Relaxed structures: Ti2N

Biaxial strain was applied to Ti2N in the (001) plane. Positive strain is tensile. The atoms and the rest of the lattice relaxed, so that the only stress is the imposed one.

Ti2N (I41/amd), -1.6% biaxial strain in the (001) plane, relaxed in PBE (VASP):
{"group": "I4_1/amd", "origin": 2, "cell": {"a": 4.082, "c": 8.956}, "sites": [["N", "4a", 0, 0.25, 0.875], ["Ti", "8e", 0, 0.25, 0.1055]]}

Ti2N (I41/amd), -0.8% biaxial strain in the (001) plane, relaxed in PBE (VASP):
{"group": "I4_1/amd", "origin": 2, "cell": {"a": 4.115, "c": 8.915}, "sites": [["N", "4a", 0, 0.25, 0.875], ["Ti", "8e", 0, 0.25, 0.1058]]}

Ti2N (I41/amd), +0.8% biaxial strain in the (001) plane, relaxed in PBE (VASP):
{"group": "I4_1/amd", "origin": 2, "cell": {"a": 4.182, "c": 8.832}, "sites": [["N", "4a", 0, 0.25, 0.875], ["Ti", "8e", 0, 0.25, 0.1066]]}

Ti2N (I41/amd), +1.6% biaxial strain in the (001) plane, relaxed in PBE (VASP):
{"group": "I4_1/amd", "origin": 2, "cell": {"a": 4.215, "c": 8.789}, "sites": [["N", "4a", 0, 0.25, 0.875], ["Ti", "8e", 0, 0.25, 0.107]]}

Ti2N (I41/amd), +1.6% biaxial strain in the (001) plane, other dimensions held, relaxed in PBE (VASP):
{"group": "I4_1/amd", "origin": 2, "cell": {"a": 4.215, "c": 8.873}, "sites": [["N", "4a", 0, 0.25, 0.875], ["Ti", "8e", 0, 0.25, 0.1059]]}
